Zr4GeSSe9 (Cm)

This crystal was built from Sn4GeSSe9 (Cm; itself made from SnSe2 by substitution) by replacing Sn by Zr.

How was it computed?
r2SCAN+D3(BJ): meta-GGA DFT (VASP), gave the structure
HSE06+D3(BJ): hybrid DFT (VASP), at the r2SCAN+D3(BJ) geometry
rev-vdW-DF2: plane-wave DFT (VASP), relaxed for itself

Computing times, on virtual CPUs of a shared Intel Xeon server
Method | k-points | One run
r2SCAN+D3(BJ) (VASP) | 9×4×9 | not given
r2SCAN+D3(BJ) (GPAW) | 9×4×9 | 75 min on 8 CPUs
rev-vdW-DF2 (VASP) | 9×4×9 | not given
HSE06+D3(BJ) (VASP) | 5×2×5 | not given
One run is the wall time to compute the 15-atom cell from scratch, at fixed geometry with those k-points, plus any analysis of its bands, orbitals and charges, which differs between methods.

The formation energy's elemental references include the S8 molecule. The density of states is a broadened average over interpolated bands, and can be 20% or more from the value at the Fermi level itself.

Where are the atoms?
The crystal is monoclinic (Cm). Its primitive cell in fractional coordinates:
a, b, c = 3.729, 9.011, 11.64 Å; α, β, γ = 104.64°, 99.22°, 90°
S 0.3805 0.4736 0.7609
Ge 0.2002 0.5922 0.4004
Se 0.6212 0.5201 0.2423
Se 0.986 0.2876 0.9721
Se 0.0162 0.713 0.0324
Se 0.4124 0.9141 0.8248
Se 0.7795 0.6821 0.559
Se 0.8147 0.1141 0.6294
Se 0.1869 0.881 0.3739
Se 0.215 0.3201 0.43
Se 0.5838 0.0898 0.1676
Zr 0.9983 0.995 0.9966
Zr 0.4006 0.206 0.8012
Zr 0.8022 0.3994 0.6045
Zr 0.6026 0.8118 0.2051

What does the calculation predict?
Property | Method and value
Band gap (eV) | r2SCAN+D3(BJ) gives 0.21, HSE06+D3(BJ) gives 0.59, rev-vdW-DF2 gives 0.00
Formation energy (eV/atom) | r2SCAN+D3(BJ) gives −1.291, rev-vdW-DF2 gives −1.124
Volume per atom (Å³) | r2SCAN+D3(BJ) gives 24.88, rev-vdW-DF2 gives 24.58
Density of states within 0.4 eV of E_F (states/eV per atom) | rev-vdW-DF2 gives 0.25